Relaxed structures: MgMoN2

The amount of Hf in MgMoN2 was varied, by putting it in place of one Mo atom in cells of 72, 32 and 16 atoms. In each cell the atoms and the lattice relaxed.

Hf substituting for Mo in MgMoN2 (P63/mmc), 5.56% Hf, relaxed in r2SCAN (our DFT code):
{"group": "P-6m2", "cell": {"a": 8.774, "c": 10.508}, "sites": [["Hf", "1a", 0, 0, 0], ["Mg", "6n", 0.2223, 0.1112, 0.2485], ["Mg", "6n", 0.2223, 0.4447, 0.2498], ["Mg", "6n", 0.5557, 0.1114, 0.2494], ["Mo", "1c", "1/3", "2/3", 0], ["Mo", "1e", "2/3", "1/3", 0], ["Mo", "3k", 0.111, 0.5555, 0.5], ["Mo", "3k", 0.1111, 0.2221, 0.5], ["Mo", "3k", 0.4444, 0.2222, 0.5], ["Mo", "6l", 0.0014, 0.3366, 0], ["N", "2g", 0, 0, 0.3779], ["N", "2h", "1/3", "2/3", 0.3777], ["N", "2i", "2/3", "1/3", 0.3778], ["N", "6n", 0.1114, 0.5557, 0.1217], ["N", "6n", 0.1149, 0.2298, 0.1238], ["N", "6n", 0.4448, 0.2224, 0.1218], ["N", "12o", 0.3336, 0.0003, 0.3779]]}

Hf substituting for Mo in MgMoN2 (P63/mmc), 5.56% Hf, relaxed in PBEsol (our DFT code):
{"group": "P-6m2", "cell": {"a": 8.741, "c": 10.488}, "sites": [["Hf", "1a", 0, 0, 0], ["Mg", "6n", 0.2221, 0.111, 0.248], ["Mg", "6n", 0.2224, 0.4449, 0.2496], ["Mg", "6n", 0.5556, 0.1113, 0.2491], ["Mo", "1c", "1/3", "2/3", 0], ["Mo", "1e", "2/3", "1/3", 0], ["Mo", "3k", 0.1109, 0.5555, 0.5], ["Mo", "3k", 0.1111, 0.2222, 0.5], ["Mo", "3k", 0.4444, 0.2222, 0.5], ["Mo", "6l", 0.0013, 0.3363, 0], ["N", "2g", 0, 0, 0.3787], ["N", "2h", "1/3", "2/3", 0.3785], ["N", "2i", "2/3", "1/3", 0.3785], ["N", "6n", 0.1115, 0.5557, 0.121], ["N", "6n", 0.1151, 0.2302, 0.1234], ["N", "6n", 0.4449, 0.2224, 0.1211], ["N", "12o", 0.3336, 0.0003, 0.3787]]}

Hf substituting for Mo in MgMoN2 (P63/mmc), 12.5% Hf, relaxed in r2SCAN (our DFT code):
{"group": "P-6m2", "cell": {"a": 5.883, "c": 10.5}, "sites": [["Hf", "1a", 0, 0, 0], ["Mg", "2h", "1/3", "2/3", 0.2482], ["Mg", "6n", 0.3336, 0.1668, 0.2479], ["Mo", "1f", "2/3", "1/3", 0.5], ["Mo", "3j", 0.0033, 0.5016, 0], ["Mo", "3k", 0.1666, 0.3331, 0.5], ["N", "2g", 0, 0, 0.3787], ["N", "2i", "2/3", "1/3", 0.1214], ["N", "6n", 0.1703, 0.3407, 0.124], ["N", "6n", 0.5003, 0.0006, 0.3788]]}

Hf substituting for Mo in MgMoN2 (P63/mmc), 12.5% Hf, relaxed in PBEsol (our DFT code):
{"group": "P-6m2", "cell": {"a": 5.861, "c": 10.48}, "sites": [["Hf", "1a", 0, 0, 0], ["Mg", "2h", "1/3", "2/3", 0.2486], ["Mg", "6n", 0.3335, 0.1667, 0.2478], ["Mo", "1f", "2/3", "1/3", 0.5], ["Mo", "3j", 0.0034, 0.5017, 0], ["Mo", "3k", 0.1666, 0.3331, 0.5], ["N", "2g", 0, 0, 0.3794], ["N", "2i", "2/3", "1/3", 0.1206], ["N", "6n", 0.1707, 0.3414, 0.1234], ["N", "6n", 0.5003, 0.0006, 0.3794]]}

Hf substituting for Mo in MgMoN2 (P63/mmc), 25% Hf, relaxed in r2SCAN (our DFT code):
16
Lattice="2.9619 0 0 -1.4809 2.5651 0 0 0 21.0396" pbc="T T T"
N 1.481 0.855 1.305
Hf 0 1.71 2.63
N 1.481 0.855 3.955
Mg 0 0 5.291
N 0 1.71 6.638
Mo 1.481 0.855 7.916
N 0 1.71 9.198
Mg 0 0 10.53
N 1.481 0.855 11.87
Mo 0 1.71 13.15
N 1.481 0.855 14.43
Mg 0 0 15.769
N 0 1.71 17.101
Mo 1.481 0.855 18.384
N 0 1.71 19.662
Mg 0 0 21.008

Hf substituting for Mo in MgMoN2 (P63/mmc), 25% Hf, relaxed in PBEsol (our DFT code):
16
Lattice="2.9506 0 0 -1.4753 2.5553 0 0 0 21.0027" pbc="T T T"
N 1.475 0.852 1.299
Hf 0 1.704 2.625
N 1.475 0.852 3.951
Mg 0 0 5.279
N 0 1.704 6.638
Mo 1.475 0.852 7.904
N 0 1.704 9.176
Mg 0 0 10.512
N 1.475 0.852 11.856
Mo 0 1.704 13.127
N 1.475 0.852 14.397
Mg 0 0 15.741
N 0 1.704 17.077
Mo 1.475 0.852 18.35
N 0 1.704 19.615
Mg 0 0 20.974

Hf substituting for Mo in MgMoN2 (P63/mmc), 25% Hf, relaxed in MS2 (VASP):
16
Lattice="2.9557 0 0 -1.4779 2.5597 0 0 0 20.9896" pbc="T T T"
N 1.478 0.853 1.3
Hf 0 1.706 2.624
N 1.478 0.853 3.948
Mg 0 0 5.269
N 0 1.706 6.612
Mo 1.478 0.853 7.893
N 0 1.706 9.179
Mg 0 0 10.502
N 1.478 0.853 11.834
Mo 0 1.706 13.119
N 1.478 0.853 14.403
Mg 0 0 15.735
N 0 1.706 17.058
Mo 1.478 0.853 18.344
N 0 1.706 19.625
Mg 0 0 20.968

Hf substituting for Mo in MgMoN2 (P63/mmc), 25% Hf, relaxed in HSE06 (our DFT code):
16
Lattice="2.9479 0 0 -1.474 2.553 0 0 0 20.9827" pbc="T T T"
N 1.474 0.851 1.301
Hf 0 1.702 2.623
N 1.474 0.851 3.944
Mg 0 0 5.286
N 0 1.702 6.637
Mo 1.474 0.851 7.9
N 0 1.702 9.166
Mg 0 0 10.505
N 1.474 0.851 11.849
Mo 0 1.702 13.114
N 1.474 0.851 14.379
Mg 0 0 15.723
N 0 1.702 17.062
Mo 1.474 0.851 18.329
N 0 1.702 19.592
Mg 0 0 20.942
